Relaxed structures: HfTiNbSn

In HfTiNbSn, every Sn atom was replaced by Ga, Ge or Pb. Each began in the structure of HfTiNbSn, and the atoms and the lattice relaxed within its symmetry.

HfTiNbSn (P4mm), relaxed in LDA (VASP):
{"group": "P4mm", "cell": {"a": 3.451, "c": 6.182}, "sites": [["Hf", "1a", 0, 0, 0.9993], ["Nb", "1b", 0.5, 0.5, 0.243], ["Sn", "1b", 0.5, 0.5, 0.7219], ["Ti", "1a", 0, 0, 0.4728]]}

HfTiNbSn (P4mm), relaxed in N12 (VASP):
{"group": "P4mm", "cell": {"a": 3.478, "c": 6.271}, "sites": [["Hf", "1a", 0, 0, 0.9976], ["Nb", "1b", 0.5, 0.5, 0.2449], ["Sn", "1b", 0.5, 0.5, 0.7217], ["Ti", "1a", 0, 0, 0.4727]]}

HfTiNbSn (P4mm), relaxed in HSE12 (our DFT code):
{"group": "P4mm", "cell": {"a": 3.501, "c": 6.334}, "sites": [["Hf", "1a", 0, 0, 0.0008], ["Nb", "1b", 0.5, 0.5, 0.2459], ["Sn", "1b", 0.5, 0.5, 0.7198], ["Ti", "1a", 0, 0, 0.4703]]}

HfTiNbGa (P4mm), relaxed in PBEsol (our DFT code):
{"group": "P4mm", "cell": {"a": 3.345, "c": 6.213}, "sites": [["Ga", "1b", 0.5, 0.5, 0.7164], ["Hf", "1a", 0, 0, 0.9845], ["Nb", "1b", 0.5, 0.5, 0.2501], ["Ti", "1a", 0, 0, 0.4859]]}

HfTiNbGa (P4mm), relaxed in LDA (VASP):
{"group": "P4mm", "cell": {"a": 3.316, "c": 6.122}, "sites": [["Ga", "1b", 0.5, 0.5, 0.717], ["Hf", "1a", 0, 0, 0.9838], ["Nb", "1b", 0.5, 0.5, 0.2493], ["Ti", "1a", 0, 0, 0.4867]]}

HfTiNbGa (P4mm), relaxed in r2SCAN+SOC (our DFT code):
{"group": "P4mm", "cell": {"a": 3.365, "c": 6.304}, "sites": [["Ga", "1b", 0.5, 0.5, 0.7162], ["Hf", "1a", 0, 0, 0.9842], ["Nb", "1b", 0.5, 0.5, 0.2505], ["Ti", "1a", 0, 0, 0.4861]]}

HfTiNbGa (P4mm), relaxed in HSE06 (our DFT code):
{"group": "P4mm", "cell": {"a": 3.36, "c": 6.388}, "sites": [["Ga", "1b", 0.5, 0.5, 0.7132], ["Hf", "1a", 0, 0, 0.9881], ["Nb", "1b", 0.5, 0.5, 0.2529], ["Ti", "1a", 0, 0, 0.4827]]}

HfTiNbGe (P4mm), relaxed in PBEsol (our DFT code):
{"group": "P4mm", "cell": {"a": 3.398, "c": 5.959}, "sites": [["Ge", "1b", 0.5, 0.5, 0.72], ["Hf", "1a", 0, 0, 0.978], ["Nb", "1b", 0.5, 0.5, 0.2449], ["Ti", "1a", 0, 0, 0.4941]]}

HfTiNbGe (P4mm), relaxed in LDA (VASP):
{"group": "P4mm", "cell": {"a": 3.37, "c": 5.887}, "sites": [["Ge", "1b", 0.5, 0.5, 0.7203], ["Hf", "1a", 0, 0, 0.9774], ["Nb", "1b", 0.5, 0.5, 0.2442], ["Ti", "1a", 0, 0, 0.495]]}

HfTiNbGe (P4mm), relaxed in r2SCAN+SOC (our DFT code):
{"group": "P4mm", "cell": {"a": 3.428, "c": 6.014}, "sites": [["Ge", "1b", 0.5, 0.5, 0.7205], ["Hf", "1a", 0, 0, 0.9783], ["Nb", "1b", 0.5, 0.5, 0.2447], ["Ti", "1a", 0, 0, 0.4934]]}

HfTiNbGe (P4mm), relaxed in HSE06 (our DFT code):
{"group": "P4mm", "cell": {"a": 3.43, "c": 6.026}, "sites": [["Ge", "1b", 0.5, 0.5, 0.7176], ["Hf", "1a", 0, 0, 0.9808], ["Nb", "1b", 0.5, 0.5, 0.2469], ["Ti", "1a", 0, 0, 0.4916]]}

HfTiNbPb (P4mm), relaxed in PBEsol (our DFT code):
{"group": "P4mm", "cell": {"a": 3.5, "c": 6.388}, "sites": [["Hf", "1a", 0, 0, 0.0062], ["Nb", "1b", 0.5, 0.5, 0.2438], ["Pb", "1b", 0.5, 0.5, 0.7214], ["Ti", "1a", 0, 0, 0.4655]]}

HfTiNbPb (P4mm), relaxed in LDA (VASP):
{"group": "P4mm", "cell": {"a": 3.471, "c": 6.31}, "sites": [["Hf", "1a", 0, 0, 0.0059], ["Nb", "1b", 0.5, 0.5, 0.2433], ["Pb", "1b", 0.5, 0.5, 0.7216], ["Ti", "1a", 0, 0, 0.4661]]}

HfTiNbPb (P4mm), relaxed in N12 (VASP):
{"group": "P4mm", "cell": {"a": 3.495, "c": 6.444}, "sites": [["Hf", "1a", 0, 0, 0.0063], ["Nb", "1b", 0.5, 0.5, 0.2454], ["Pb", "1b", 0.5, 0.5, 0.7208], ["Ti", "1a", 0, 0, 0.4644]]}

HfTiNbPb (P4mm), relaxed in r2SCAN+SOC (our DFT code):
{"group": "P4mm", "cell": {"a": 3.534, "c": 6.413}, "sites": [["Hf", "1a", 0, 0, 0.0042], ["Nb", "1b", 0.5, 0.5, 0.2436], ["Pb", "1b", 0.5, 0.5, 0.7218], ["Ti", "1a", 0, 0, 0.4672]]}

HfTiNbPb (P4mm), relaxed in HSE12 (our DFT code):
{"group": "P4mm", "cell": {"a": 3.524, "c": 6.43}, "sites": [["Hf", "1a", 0, 0, 0.0061], ["Nb", "1b", 0.5, 0.5, 0.2453], ["Pb", "1b", 0.5, 0.5, 0.7203], ["Ti", "1a", 0, 0, 0.4652]]}

HfTiNbPb (P4mm), relaxed in HSE06 (our DFT code):
{"group": "P4mm", "cell": {"a": 3.527, "c": 6.44}, "sites": [["Hf", "1a", 0, 0, 0.0065], ["Nb", "1b", 0.5, 0.5, 0.245], ["Pb", "1b", 0.5, 0.5, 0.7205], ["Ti", "1a", 0, 0, 0.4649]]}

HfTiNbGa (P4mm), held on the lattice of HfTiNbSn, relaxed in r2SCAN (our DFT code):
{"group": "P4mm", "cell": {"a": 3.515, "c": 6.317}, "sites": [["Ga", "1b", 0.5, 0.5, 0.7175], ["Hf", "1a", 0, 0, 0.9884], ["Nb", "1b", 0.5, 0.5, 0.2486], ["Ti", "1a", 0, 0, 0.4824]]}

HfTiNbGa (P4mm), held on the lattice of HfTiNbSn, relaxed in PBEsol (our DFT code):
{"group": "P4mm", "cell": {"a": 3.481, "c": 6.256}, "sites": [["Ga", "1b", 0.5, 0.5, 0.7174], ["Hf", "1a", 0, 0, 0.988], ["Nb", "1b", 0.5, 0.5, 0.2485], ["Ti", "1a", 0, 0, 0.483]]}

HfTiNbGa (P4mm), held on the lattice of HfTiNbSn, relaxed in LDA (VASP):
{"group": "P4mm", "cell": {"a": 3.451, "c": 6.182}, "sites": [["Ga", "1b", 0.5, 0.5, 0.7178], ["Hf", "1a", 0, 0, 0.9872], ["Nb", "1b", 0.5, 0.5, 0.2479], ["Ti", "1a", 0, 0, 0.484]]}

HfTiNbGa (P4mm), held on the lattice of HfTiNbSn, relaxed in r2SCAN+SOC (our DFT code):
{"group": "P4mm", "cell": {"a": 3.514, "c": 6.309}, "sites": [["Ga", "1b", 0.5, 0.5, 0.7178], ["Hf", "1a", 0, 0, 0.9882], ["Nb", "1b", 0.5, 0.5, 0.2485], ["Ti", "1a", 0, 0, 0.4824]]}

HfTiNbGa (P4mm), held on the lattice of HfTiNbSn, relaxed in HSE06 (our DFT code):
{"group": "P4mm", "cell": {"a": 3.505, "c": 6.335}, "sites": [["Ga", "1b", 0.5, 0.5, 0.7145], ["Hf", "1a", 0, 0, 0.9932], ["Nb", "1b", 0.5, 0.5, 0.2512], ["Ti", "1a", 0, 0, 0.478]]}
